Relaxed structures: ZnS

In ZnS, every Zn atom was replaced by Mg, Cu, Cd or Hg. Each began in the structure of ZnS, and the atoms and the lattice relaxed within its symmetry.

CuS (P63mc), relaxed in LDA (CP2K):
{"group": "P6_3mc", "cell": {"a": 3.552, "c": 12.099}, "sites": [["Cu", "2a", 0, 0, 0.0032], ["Cu", "2b", "1/3", "2/3", 0.2522], ["S", "2a", 0, 0, 0.1849], ["S", "2b", "1/3", "2/3", 0.4347]]}
